Relaxed structures: NaNbNCl

In NaNbNCl, every Na atom was replaced by Li, K or Rb. Each began in the structure of NaNbNCl, and the atoms and the lattice relaxed within its symmetry.

LiNbNCl (P-6m2), unstable to distortion according to a learned potential, relaxed in PBEsol (VASP):
{"group": "P-6m2", "cell": {"a": 3.033, "c": 13.166}, "sites": [["Cl", "2h", "1/3", "2/3", 0.3585], ["Li", "2i", "2/3", "1/3", 0.1898], ["N", "2g", 0, 0, 0.0968], ["Nb", "1e", "2/3", "1/3", 0], ["Nb", "1f", "2/3", "1/3", 0.5]]}
